Relaxed structures: Pt2FeCo

In Pt2FeCo, every Co atom was replaced by Ni or Pd. Each began in the structure of Pt2FeCo, and the atoms and the lattice relaxed within its symmetry.

Pt2FePd (Imm2), held on the lattice of Pt2FeCo, spin-polarized, relaxed in PBEsol:
{"group": "Imm2", "cell": {"a": 2.764, "b": 4.361, "c": 8.81}, "sites": [["Fe", "2a", 0, 0, 0.0004], ["Pd", "2b", 0, 0.5, 0.7357], ["Pt", "2a", 0, 0, 0.4996], ["Pt", "2b", 0, 0.5, 0.2643]]}
